Fe3NO4F3 (R3)

The starting structure is that of Sn3PO4F3 (R3), with Sn replaced by Fe, and P replaced by N.

VASP relaxed the atoms and the lattice in PBE+U, with PBE PAW potentials (N, O, F, Fe_pv), a 520 eV cutoff, Gaussian smearing of 0.05 eV, U = 5.3 eV on Fe d and 4×4×3 k-points along the computed cell's own vectors. r2SCAN was run once at that geometry, with no U, from the same starting spins. The spins are collinear and spin–orbit coupling is left out, so no moment has an orbital part. An atom's moment is the part within a sphere round it, so the atoms' moments needn't add up to the cell's. In a test, such moments on V to Ni lay typically 0.2 to 0.4 μB from measured ordered moments. In a test, a search of spin orders like the one below ended with antiparallel spins for three in four known antiferromagnets, and with parallel ones for seven in eight ferromagnets.

Computing times, on virtual CPUs of a shared server
Method | k-points | Work | Runs | Total CPU time
PBE+U (VASP) | 4×4×3 | 1 cell of 22 atoms, relaxed | 11 | 20 h
r2SCAN (VASP) | 4×4×3 | 1 cell of 22 atoms, fixed geometry | 1 | 3 h
A total includes any relaxation, mostly from another method's geometry, and further runs for band edges, spin states, other properties or references, whose cells and meshes can differ.

The atoms moved far, or the cell changed much in shape, as it relaxed. So its bonds may not be those of the starting structure. The PBE+U formation energy is against the pure elements, each relaxed by the same method but with no U on Fe. It includes the fitted corrections of Wang et al. (2021) that the Materials Project uses: −0.687 eV for each O, −0.462 eV for each F and −2.256 eV for each Fe. In a test on known compounds, such values lay typically 0.05 eV per atom from measured enthalpies, and over 0.18 in one case of ten. It doesn't show whether the crystal is stable against other compounds.

The crystal is trigonal (R3). Its 22-atom cell in fractional coordinates:
a, b, c = 7.317, 7.317, 8.084 Å; α, β, γ = 79.39°, 79.39°, 116.69°
N 0 0 0.4749
N 0 0 0.9749
O 0 0 0.7978
O 0.2008 0.1686 0.9545
O 0.9678 0.7992 0.5549
O 0.8314 0.0322 0.5388
O 0 0 0.2978
O 0.2008 0.1686 0.4545
O 0.9678 0.7992 0.0549
O 0.8314 0.0322 0.0388
F 0.573 0.4816 0.9948
F 0.5184 0.0915 0.7356
F 0.9085 0.427 0.7813
F 0.573 0.4816 0.4948
F 0.5184 0.0915 0.2356
F 0.9085 0.427 0.2813
Fe 0.3341 0.2023 0.6665
Fe 0.7977 0.1318 0.7677
Fe 0.8682 0.6659 0.8336
Fe 0.3341 0.2023 0.1665
Fe 0.7977 0.1318 0.2677
Fe 0.8682 0.6659 0.3336

Spin moments in μB, in the same order of atoms:
PBE+U: 0.00 0.00 0.02 −0.01 0.01 −0.01 −0.02 0.01 −0.01 0.01 0.01 0.01 −0.01 −0.01 −0.01 0.01 3.74 −3.74 3.74 −3.74 3.74 −3.74
r2SCAN: 0.00 0.00 0.03 −0.01 0.01 −0.02 −0.03 0.01 −0.01 0.02 0.02 0.02 −0.02 −0.02 −0.02 0.02 3.63 −3.63 3.63 −3.63 3.63 −3.63

Property | Method and value
Net spin moment of the 22-atom cell | PBE+U gives 0.00 μB, r2SCAN gives 0.00 μB
Formation energy | PBE+U gives −1.512 eV/atom
Volume | PBE+U gives 16.46 Å³ per atom

In PBE+U the state given has antiparallel spins that cancel, and a gap at the computed k-points. Its spins started with sizes of 5 μB on Fe. The cell was doubled to hold this order. The crystal was first relaxed from a start with parallel spins, and two other patterns of signs were then tried at that geometry. The lower lay 17 meV per atom of Fe below the first state, so it was relaxed in its turn and is the one given. The first had parallel spins, with a net moment of 24.00 μB for this cell. An order that wasn't tried may lie lower. The relaxation kept the symmetry of the atoms and their starting spins. Any distortions of under 0.02 Å were then averaged out.